Computed properties of W4BTe (I-4m2)

This crystal was modelled from W4CS (I-4m2; itself made from Mo2N by substitution) by replacing C by B, then replacing S by Te.

How was it computed?
The geometry is from PBE (GPAW, 800 eV cutoff) under symmetry constraints. Single-point runs followed with r2SCAN+rVV10 (VASP). Values from the machine-learned potential PET-MAD-S 1.6 follow a separate relaxation.

Computing times, on virtual CPUs of a shared server
Method | k-points | One run
PBE (GPAW) | 10×10×10 | 2.4 min on 8 CPUs
r2SCAN+rVV10 (VASP) | 10×10×10 | not given
PET-MAD-S 1.6 | n/a | under 1 s on 1 CPU
One run is the wall time to compute the 6-atom cell from scratch, at fixed geometry with those k-points, plus any analysis of its bands, orbitals and charges, which differs between methods.

A machine-learned potential finds that this structure, once disturbed, distorts and gains at least 713 meV per atom. The density of states is a broadened average over interpolated bands, and can be 20% or more from the value at the Fermi level itself.

Where are the atoms?
The crystal is tetragonal (I-4m2). Its primitive cell in extended XYZ format, in Å:
6
Lattice="-2.601 2.601 3.8588 2.601 -2.601 3.8588 2.601 2.601 -3.8588" pbc="T T T"
B 2.601 0 1.929
Te 0 0 3.859
W 0 2.601 3.565
W 0 0 1.193
W 0 2.601 0.294
W 0 0 6.525

What is known of its stability?
At 0 K, PET-MAD-S 1.6 finds it unstable, with imaginary vibration at the zone centre (down to 75i cm⁻¹). In PBE it is unstable against its elements.

What does the calculation predict?
Property | Method and value
Formation energy (eV/atom) | PBE gives 1.211
Volume per atom (Å³) | PBE gives 17.40, PET-MAD-S 1.6 gives 16.92
Density of states at E_F (states/eV per atom) | PBE gives 1.07, r2SCAN+rVV10 gives 0.97

It has no band gap in PBE, and the states at the Fermi level are mainly W d.